Relaxed structures: ScAl4N5

In ScAl4N5, every Al atom was replaced by Ga or In. Each began in the structure of ScAl4N5, and the atoms and the lattice relaxed within its symmetry.

ScAl4N5 (I-4m2), relaxed in MS0 (VASP):
{"group": "I-4m2", "cell": {"a": 3.158, "c": 22.476}, "sites": [["Al", "4e", 0, 0, 0.2026], ["Al", "4e", 0, 0, 0.3923], ["N", "2c", 0, 0.5, 0.25], ["N", "4f", 0, 0.5, 0.06], ["N", "4f", 0, 0.5, 0.6553], ["Sc", "2a", 0, 0, 0]]}

ScAl4N5 (I-4m2), relaxed in vdW-DF-cx (SIESTA):
{"group": "I-4m2", "cell": {"a": 3.17, "c": 22.548}, "sites": [["Al", "4e", 0, 0, 0.2023], ["Al", "4e", 0, 0, 0.3933], ["N", "2c", 0, 0.5, 0.25], ["N", "4f", 0, 0.5, 0.0584], ["N", "4f", 0, 0.5, 0.6546], ["Sc", "2a", 0, 0, 0]]}

ScGa4N5 (I-4m2), relaxed in PBEsol (VASP):
{"group": "I-4m2", "cell": {"a": 3.229, "c": 22.869}, "sites": [["Ga", "4e", 0, 0, 0.2017], ["Ga", "4e", 0, 0, 0.3952], ["N", "2c", 0, 0.5, 0.25], ["N", "4f", 0, 0.5, 0.0561], ["N", "4f", 0, 0.5, 0.6535], ["Sc", "2a", 0, 0, 0]]}

ScGa4N5 (I-4m2), relaxed in MS0 (VASP):
{"group": "I-4m2", "cell": {"a": 3.236, "c": 22.859}, "sites": [["Ga", "4e", 0, 0, 0.2025], ["Ga", "4e", 0, 0, 0.3935], ["N", "2c", 0, 0.5, 0.25], ["N", "4f", 0, 0.5, 0.0575], ["N", "4f", 0, 0.5, 0.6547], ["Sc", "2a", 0, 0, 0]]}

ScGa4N5 (I-4m2), relaxed in vdW-DF-cx (SIESTA):
{"group": "I-4m2", "cell": {"a": 3.257, "c": 23.031}, "sites": [["Ga", "4e", 0, 0, 0.2016], ["Ga", "4e", 0, 0, 0.3955], ["N", "2c", 0, 0.5, 0.25], ["N", "4f", 0, 0.5, 0.0553], ["N", "4f", 0, 0.5, 0.6533], ["Sc", "2a", 0, 0, 0]]}

ScIn4N5 (I-4m2), relaxed in PBEsol (VASP):
{"group": "I-4m2", "cell": {"a": 3.519, "c": 24.623}, "sites": [["In", "4e", 0, 0, 0.1992], ["In", "4e", 0, 0, 0.4026], ["N", "2c", 0, 0.5, 0.25], ["N", "4f", 0, 0.5, 0.0461], ["N", "4f", 0, 0.5, 0.6485], ["Sc", "2a", 0, 0, 0]]}

ScIn4N5 (I-4m2), relaxed in MS0 (VASP):
{"group": "I-4m2", "cell": {"a": 3.542, "c": 24.778}, "sites": [["In", "4e", 0, 0, 0.1995], ["In", "4e", 0, 0, 0.4021], ["N", "2c", 0, 0.5, 0.25], ["N", "4f", 0, 0.5, 0.0467], ["N", "4f", 0, 0.5, 0.6488], ["Sc", "2a", 0, 0, 0]]}

ScIn4N5 (I-4m2), relaxed in vdW-DF-cx (SIESTA):
{"group": "I-4m2", "cell": {"a": 3.553, "c": 24.799}, "sites": [["In", "4e", 0, 0, 0.199], ["In", "4e", 0, 0, 0.4033], ["N", "2c", 0, 0.5, 0.25], ["N", "4f", 0, 0.5, 0.0451], ["N", "4f", 0, 0.5, 0.648], ["Sc", "2a", 0, 0, 0]]}

ScGa4N5 (I-4m2), held on the lattice of ScAl4N5, relaxed in r2SCAN (VASP):
{"group": "I-4m2", "cell": {"a": 3.154, "c": 22.45}, "sites": [["Ga", "4e", 0, 0, 0.2018], ["Ga", "4e", 0, 0, 0.3949], ["N", "2c", 0, 0.5, 0.25], ["N", "4f", 0, 0.5, 0.0566], ["N", "4f", 0, 0.5, 0.6536], ["Sc", "2a", 0, 0, 0]]}

ScGa4N5 (I-4m2), held on the lattice of ScAl4N5, relaxed in PBEsol (VASP):
{"group": "I-4m2", "cell": {"a": 3.157, "c": 22.445}, "sites": [["Ga", "4e", 0, 0, 0.2017], ["Ga", "4e", 0, 0, 0.3951], ["N", "2c", 0, 0.5, 0.25], ["N", "4f", 0, 0.5, 0.0564], ["N", "4f", 0, 0.5, 0.6535], ["Sc", "2a", 0, 0, 0]]}

ScGa4N5 (I-4m2), held on the lattice of ScAl4N5, relaxed in MS0 (VASP):
{"group": "I-4m2", "cell": {"a": 3.158, "c": 22.476}, "sites": [["Ga", "4e", 0, 0, 0.2021], ["Ga", "4e", 0, 0, 0.394], ["N", "2c", 0, 0.5, 0.25], ["N", "4f", 0, 0.5, 0.0576], ["N", "4f", 0, 0.5, 0.6542], ["Sc", "2a", 0, 0, 0]]}

ScGa4N5 (I-4m2), held on the lattice of ScAl4N5, relaxed in vdW-DF-cx (SIESTA):
{"group": "I-4m2", "cell": {"a": 3.17, "c": 22.548}, "sites": [["Ga", "4e", 0, 0, 0.2016], ["Ga", "4e", 0, 0, 0.3954], ["N", "2c", 0, 0.5, 0.25], ["N", "4f", 0, 0.5, 0.0556], ["N", "4f", 0, 0.5, 0.6533], ["Sc", "2a", 0, 0, 0]]}
